Relaxed structures: GaAl5As6

In GaAl5As6, one Ga atom in 4 was replaced by Si, Cd or In. All runs used one cell of 48 atoms, in which the atoms and the lattice relaxed.

Si substituting for Ga in GaAl5As6 (P3m1), 1 in 4, relaxed in PBEsol (GPAW):
{"group": "P3m1", "cell": {"a": 8.027, "c": 19.742}, "sites": [["Al", "1a", 0, 0, 0.0014], ["Al", "1a", 0, 0, 0.3333], ["Al", "1c", "2/3", "1/3", 0.1674], ["Al", "1c", "2/3", "1/3", 0.4998], ["Al", "1c", "2/3", "1/3", 0.836], ["Al", "3d", 0.0003, 0.5002, 0.3348], ["Al", "3d", 0.0009, 0.5005, 0.0003], ["Al", "3d", 0.1654, 0.3307, 0.5009], ["Al", "3d", 0.167, 0.3341, 0.1674], ["Al", "3d", 0.1672, 0.3344, 0.8332], ["As", "1a", 0, 0, 0.1262], ["As", "1a", 0, 0, 0.4582], ["As", "1a", 0, 0, 0.7884], ["As", "1c", "2/3", "1/3", 0.2929], ["As", "1c", "2/3", "1/3", 0.6242], ["As", "1c", "2/3", "1/3", 0.9601], ["As", "3d", 0.0001, 0.5001, 0.1253], ["As", "3d", 0.0012, 0.5006, 0.4601], ["As", "3d", 0.164, 0.3279, 0.6269], ["As", "3d", 0.1659, 0.3318, 0.9581], ["As", "3d", 0.167, 0.3341, 0.2925], ["As", "3d", 0.5008, 0.0017, 0.7936], ["Ga", "3d", 0.5028, 0.0055, 0.6687], ["Si", "1a", 0, 0, 0.6659]]}

Cd substituting for Ga in GaAl5As6 (P3m1), 1 in 4, spin-polarized, relaxed in PBEsol (GPAW):
{"group": "P3m1", "cell": {"a": 8.026, "c": 19.895}, "sites": [["Al", "1a", 0, 0, 0.0004], ["Al", "1a", 0, 0, 0.3347], ["Al", "1c", "2/3", "1/3", 0.1675], ["Al", "1c", "2/3", "1/3", 0.5002], ["Al", "1c", "2/3", "1/3", 0.8343], ["Al", "3d", 0.1662, 0.3324, 0.1675], ["Al", "3d", 0.167, 0.334, 0.8366], ["Al", "3d", 0.1686, 0.3372, 0.4988], ["Al", "3d", 0.5003, 0.0006, 0.3327], ["Al", "3d", 0.5003, 0.0006, 0.0023], ["As", "1a", 0, 0, 0.125], ["As", "1a", 0, 0, 0.4592], ["As", "1a", 0, 0, 0.8001], ["As", "1c", "2/3", "1/3", 0.2912], ["As", "1c", "2/3", "1/3", 0.6252], ["As", "1c", "2/3", "1/3", 0.9592], ["As", "3d", 0.0009, 0.5004, 0.7929], ["As", "3d", 0.1662, 0.3325, 0.2918], ["As", "3d", 0.1679, 0.3357, 0.9607], ["As", "3d", 0.1719, 0.3437, 0.6221], ["As", "3d", 0.5001, 0.0001, 0.1264], ["As", "3d", 0.5009, 0.0019, 0.4567], ["Cd", "1a", 0, 0, 0.672], ["Ga", "3d", 0.0017, 0.5008, 0.6684]]}

In substituting for Ga in GaAl5As6 (P3m1), 1 in 4, relaxed in PBEsol (GPAW):
{"group": "P3m1", "cell": {"a": 8.047, "c": 19.832}, "sites": [["Al", "1a", 0, 0, 0.0007], ["Al", "1a", 0, 0, 0.3343], ["Al", "1c", "2/3", "1/3", 0.1675], ["Al", "1c", "2/3", "1/3", 0.5003], ["Al", "1c", "2/3", "1/3", 0.8345], ["Al", "3d", 0.1664, 0.3327, 0.1676], ["Al", "3d", 0.1677, 0.3355, 0.4989], ["Al", "3d", 0.1681, 0.3362, 0.8359], ["Al", "3d", 0.5002, 0.0004, 0.3332], ["Al", "3d", 0.5002, 0.0004, 0.0019], ["As", "1a", 0, 0, 0.1255], ["As", "1a", 0, 0, 0.4591], ["As", "1a", 0, 0, 0.7999], ["As", "1c", "2/3", "1/3", 0.2918], ["As", "1c", "2/3", "1/3", 0.6254], ["As", "1c", "2/3", "1/3", 0.9595], ["As", "3d", 0, 0.5, 0.7929], ["As", "3d", 0.1664, 0.3328, 0.2921], ["As", "3d", 0.1674, 0.3348, 0.9604], ["As", "3d", 0.173, 0.346, 0.623], ["As", "3d", 0.5, 0, 0.1264], ["As", "3d", 0.5006, 0.0013, 0.4576], ["Ga", "3d", 0.0004, 0.5002, 0.6679], ["In", "1a", 0, 0, 0.6688]]}
